Relaxed structures: CuMnSb

In CuMnSb, one Sb atom in 8 was replaced by Ge, Cd or Pb. All runs used one cell of 24 atoms, in which the atoms and the lattice relaxed.

Ge substituting for Sb in CuMnSb (I-4m2), 1 in 8, spin-polarized, relaxed in PBEsol:
{"group": "I-4m2", "cell": {"a": 8.461, "c": 11.69}, "sites": [["Cu", "8i", 0, 0.2441, 0.1201], ["Cu", "8i", 0, 0.2483, 0.6257], ["Ge", "2a", 0, 0, 0], ["Mn", "2c", 0, 0.5, 0.25], ["Mn", "2d", 0, 0.5, 0.75], ["Mn", "4e", 0, 0, 0.2419], ["Mn", "8g", 0.2462, 0.2462, 0], ["Sb", "2b", 0, 0, 0.5], ["Sb", "4f", 0, 0.5, 0.5006], ["Sb", "8h", 0.2483, 0.2517, 0.25]]}

Cd substituting for Sb in CuMnSb (I-4m2), 1 in 8, spin-polarized, relaxed in PBEsol:
{"group": "I-4m2", "cell": {"a": 8.481, "c": 11.778}, "sites": [["Cd", "2a", 0, 0, 0], ["Cu", "8i", 0, 0.2501, 0.6243], ["Cu", "8i", 0, 0.2515, 0.1265], ["Mn", "2c", 0, 0.5, 0.25], ["Mn", "2d", 0, 0.5, 0.75], ["Mn", "4e", 0, 0, 0.2474], ["Mn", "8g", 0.2458, 0.2458, 0], ["Sb", "2b", 0, 0, 0.5], ["Sb", "4f", 0, 0.5, 0.0009], ["Sb", "8h", 0.2498, 0.2502, 0.75]]}

Pb substituting for Sb in CuMnSb (I-4m2), 1 in 8, spin-polarized, relaxed in PBEsol:
{"group": "I-4m2", "cell": {"a": 8.516, "c": 11.833}, "sites": [["Cu", "8i", 0, 0.2502, 0.6249], ["Cu", "8i", 0, 0.2538, 0.1275], ["Mn", "2c", 0, 0.5, 0.25], ["Mn", "2d", 0, 0.5, 0.75], ["Mn", "4e", 0, 0, 0.2495], ["Mn", "8g", 0.2491, 0.2491, 0], ["Pb", "2a", 0, 0, 0], ["Sb", "2b", 0, 0, 0.5], ["Sb", "4f", 0, 0.5, 0.0003], ["Sb", "8h", 0.2499, 0.2501, 0.75]]}
